Trigonal Ba2Mg6In from first principles

This crystal was derived from Sr2Ag6In (P-3m1) by replacing Sr by Ba, then replacing Ag by Mg.

r2SCAN: meta-GGA DFT (VASP), gave the structure
HSE06: hybrid DFT (our DFT code), relaxed for itself
PBEsol: plane-wave DFT (VASP), relaxed for itself
PET-OMat-S: machine-learned potential, relaxed for itself

Computing times, on virtual CPUs of a shared AMD EPYC server
Method | k-points | One run
r2SCAN (VASP) | 6×6×5 | not given
PBEsol (VASP) | 6×6×5 | not given
r2SCAN+D4+SOC (our DFT code) | 6×6×5 | 56 s on 2 CPUs
HISS (our DFT code) | 6×6×5 | 39 s on 8 CPUs
HSE06 (our DFT code) | 6×6×5 | 52 s on 8 CPUs
PET-OMat-S | n/a | under 1 s on 1 CPU
One run is the wall time to compute the 9-atom cell from scratch, at fixed geometry with those k-points, plus any analysis of its bands, orbitals and charges, which differs between methods.

A machine-learned potential finds that this structure, once disturbed, distorts and gains at least 7 meV per atom. Optical values are for the mean permittivity over polarisations, from direct transitions, broadened by 0.1 eV or more, and lack excitons, local fields and phonons. They have a k-mesh of their own (8×8×8), which can leave them a few per cent off. Free electrons have Gaussian fillings of 0.2 eV here, and an assumed damping of 0.1 eV. In tests on known metals, the reflectance of orange or red light was typically 5 points off, but up to 30 in coloured ones such as copper and gold. In tests on known crystals, the index and extinction at 193 nm were typically 0.1 off, and at times 0.6. HSE06 tends to make a metal's bands too wide and its moments too large, so a GGA is often nearer to measurement. The density of states is a broadened average over interpolated bands, and can be 20% or more from the value at the Fermi level itself.

The crystal is trigonal (P-3m1). Its primitive cell in POSCAR format:
Ba2Mg6In
1.0
6.5714 0 0
-3.2857 5.691 0
0 0 7.3033
Ba Mg In
2 6 1
Direct
0.3333 0.6667 0.1253
0.6667 0.3333 0.8747
0.1701 0.8299 0.6591
0.8299 0.1701 0.3409
0.1701 0.3402 0.6591
0.8299 0.6598 0.3409
0.6598 0.8299 0.6591
0.3402 0.1701 0.3409
0 0 0

Formation energy (eV/atom): r2SCAN gives −0.120, HSE06 gives −0.123, PBEsol gives −0.116, PET-OMat-S gives −0.099
Volume per atom (Å³): r2SCAN gives 30.35, HSE06 gives 30.67, PBEsol gives 29.41, PET-OMat-S gives 30.70
Reflectance at 589 nm (%): r2SCAN gives 68.5, PBEsol gives 69.3
Refractive index at 589 nm: r2SCAN gives 1.86, PBEsol gives 1.73
Extinction coefficient at 193 nm: r2SCAN gives 1.34, PBEsol gives 1.32
Density of states at E_F (states/eV per atom): r2SCAN gives 0.56, HSE06 gives 0.49, PBEsol gives 0.62

It has no band gap in r2SCAN. It has none in HISS or HSE06 either.

At 0 K, PBEsol finds almost no stiffness against one strain.